Relaxed structures: ZnNi2O4

In ZnNi2O4, a fraction x of the Zn atoms was replaced by Cd. Every composition used one cell of 14 atoms with 2 of these sites, and the atoms and the lattice relaxed.

CdNi2O4 (Fd-3m), spin-polarized, unstable to distortion according to a learned potential, relaxed in PBEsol:
{"group": "Fd-3m", "origin": 2, "cell": {"a": 8.436}, "sites": [["Cd", "8b", 0.125, 0.125, 0.625], ["Ni", "16c", 0, 0, 0], ["O", "32e", 0.0209, 0.0209, 0.2291]]}
